Relaxed structures: SrZrO3

The amount of Mo in SrZrO3 was varied, by putting it in place of one Zr atom in cells of 40 and 20 atoms. In each cell the atoms and the lattice relaxed.

Mo substituting for Zr in SrZrO3 (Pnma), 12.5% Mo, spin-polarized, relaxed in r2SCAN:
{"group": "P-1", "cell": {"a": 8.178, "b": 8.235, "c": 10.007, "alpha": 114.15, "beta": 113.9, "gamma": 90.35}, "sites": [["Mo", "1a", 0, 0, 0], ["O", "2i", 0.0225, 0.8077, 0.5459], ["O", "2i", 0.0443, 0.7656, 0.032], ["O", "2i", 0.0765, 0.6003, 0.2512], ["O", "2i", 0.1486, 0.1556, 0.2426], ["O", "2i", 0.2273, 0.0116, 0.9662], ["O", "2i", 0.2306, 0.516, 0.5349], ["O", "2i", 0.2671, 0.9797, 0.4618], ["O", "2i", 0.2728, 0.4922, 0.0443], ["O", "2i", 0.3431, 0.3257, 0.7492], ["O", "2i", 0.4211, 0.9031, 0.7514], ["O", "2i", 0.4493, 0.7301, 0.9598], ["O", "2i", 0.4824, 0.6937, 0.4641], ["Sr", "2i", 0.1042, 0.135, 0.7547], ["Sr", "2i", 0.1111, 0.647, 0.753], ["Sr", "2i", 0.3805, 0.8599, 0.2459], ["Sr", "2i", 0.3872, 0.3611, 0.2487], ["Zr", "1c", 0, 0.5, 0], ["Zr", "1d", 0.5, 0, 0], ["Zr", "1e", 0.5, 0.5, 0], ["Zr", "2i", 0.249, 0.7497, 0.5002], ["Zr", "2i", 0.2505, 0.2492, 0.5023]]}

Mo substituting for Zr in SrZrO3 (Pnma), 12.5% Mo, spin-polarized, relaxed in PBEsol:
{"group": "P-1", "cell": {"a": 8.151, "b": 8.165, "c": 9.949, "alpha": 114.07, "beta": 113.93, "gamma": 90.4}, "sites": [["Mo", "1a", 0, 0, 0], ["O", "2i", 0.0217, 0.8093, 0.5443], ["O", "2i", 0.0442, 0.7698, 0.0327], ["O", "2i", 0.0733, 0.5984, 0.2498], ["O", "2i", 0.148, 0.1565, 0.2422], ["O", "2i", 0.2293, 0.5164, 0.5359], ["O", "2i", 0.2295, 0.0131, 0.9668], ["O", "2i", 0.2671, 0.9777, 0.4574], ["O", "2i", 0.2732, 0.4926, 0.046], ["O", "2i", 0.344, 0.3215, 0.7494], ["O", "2i", 0.4204, 0.9045, 0.7499], ["O", "2i", 0.4461, 0.7277, 0.9562], ["O", "2i", 0.4811, 0.6909, 0.4619], ["Sr", "2i", 0.1039, 0.1346, 0.7542], ["Sr", "2i", 0.1107, 0.6498, 0.7525], ["Sr", "2i", 0.3822, 0.8583, 0.2456], ["Sr", "2i", 0.3894, 0.3587, 0.2482], ["Zr", "1c", 0, 0.5, 0], ["Zr", "1d", 0.5, 0, 0], ["Zr", "1e", 0.5, 0.5, 0], ["Zr", "2i", 0.2487, 0.7495, 0.4993], ["Zr", "2i", 0.2509, 0.2491, 0.5023]]}

Mo substituting for Zr in SrZrO3 (Pnma), 12.5% Mo, spin-polarized, relaxed in HSE06:
{"group": "P-1", "cell": {"a": 8.159, "b": 8.212, "c": 9.984, "alpha": 114.14, "beta": 113.88, "gamma": 90.39}, "sites": [["Mo", "1a", 0, 0, 0], ["O", "2i", 0.022, 0.8068, 0.5447], ["O", "2i", 0.0441, 0.7655, 0.032], ["O", "2i", 0.0775, 0.6004, 0.2511], ["O", "2i", 0.1476, 0.1558, 0.2424], ["O", "2i", 0.2276, 0.0115, 0.967], ["O", "2i", 0.2309, 0.5156, 0.5342], ["O", "2i", 0.2665, 0.9799, 0.4619], ["O", "2i", 0.2722, 0.4919, 0.0432], ["O", "2i", 0.3438, 0.3266, 0.7492], ["O", "2i", 0.4201, 0.9026, 0.7514], ["O", "2i", 0.4502, 0.7306, 0.9607], ["O", "2i", 0.4829, 0.695, 0.465], ["Sr", "2i", 0.1044, 0.1347, 0.7546], ["Sr", "2i", 0.1114, 0.6467, 0.753], ["Sr", "2i", 0.3802, 0.8603, 0.2459], ["Sr", "2i", 0.3867, 0.3615, 0.2487], ["Zr", "1c", 0, 0.5, 0], ["Zr", "1d", 0.5, 0, 0], ["Zr", "1e", 0.5, 0.5, 0], ["Zr", "2i", 0.2491, 0.7497, 0.5003], ["Zr", "2i", 0.2503, 0.2491, 0.5021]]}

Mo substituting for Zr in SrZrO3 (Pnma), 25% Mo, spin-polarized, relaxed in r2SCAN:
20
Lattice="0.0065 0.0003 5.7424 5.7685 0.009 0.0064 0.0128 8.2153 0.0004" pbc="T T T"
Mo 0 0 0
Sr 3.06 2.038 0.022
Zr 0.006 4.108 0
O 0.079 6.174 0.357
O 1.724 3.844 1.17
O 1.572 0.266 1.258
O 4.512 0.267 1.558
O 4.604 3.834 1.715
O 2.985 6.175 2.502
Zr 2.888 0.005 2.874
Sr 0.154 2.032 2.858
Zr 2.894 4.112 2.875
Sr 5.633 6.192 2.891
O 2.803 2.05 3.248
O 1.184 4.39 4.034
O 1.276 7.957 4.191
O 4.216 7.959 4.491
O 4.064 4.38 4.579
O 5.709 2.051 5.392
Sr 2.728 6.187 5.727

Mo substituting for Zr in SrZrO3 (Pnma), 25% Mo, spin-polarized, relaxed in PBEsol:
20
Lattice="0.0032 0.0007 5.7208 5.7389 -0.002 0.0031 -0.0028 8.1428 0.001" pbc="T T T"
Mo 0 0 0
Sr 3.033 2.005 0.02
Zr -0.001 4.071 0
O 0.072 6.139 0.36
O 1.712 3.797 1.155
O 1.531 0.255 1.273
O 4.469 0.271 1.532
O 4.581 3.778 1.712
O 2.974 6.109 2.471
Sr 0.15 2.003 2.845
Zr 2.871 -0.001 2.862
Zr 2.87 4.071 2.862
Sr 5.589 6.139 2.88
O 2.765 2.032 3.254
O 1.158 4.364 4.013
O 1.271 7.87 4.192
O 4.208 7.887 4.452
O 4.027 4.344 4.57
O 5.667 2.002 5.364
Sr 2.706 6.137 5.704
